Relaxed structures: Cu2InAlO4

In Cu2InAlO4, every Al atom was replaced by Sc or Ga. Each began in the structure of Cu2InAlO4, and the atoms and the lattice relaxed within its symmetry.

Cu2InGaO4 (P-3m1), held on the lattice of Cu2InAlO4, relaxed in PBE (VASP):
{"group": "P-3m1", "cell": {"a": 3.111, "c": 11.668}, "sites": [["Cu", "2d", "1/3", "2/3", 0.7585], ["Ga", "1a", 0, 0, 0], ["In", "1b", 0, 0, 0.5], ["O", "2d", "1/3", "2/3", 0.6005], ["O", "2d", "1/3", "2/3", 0.9169]]}
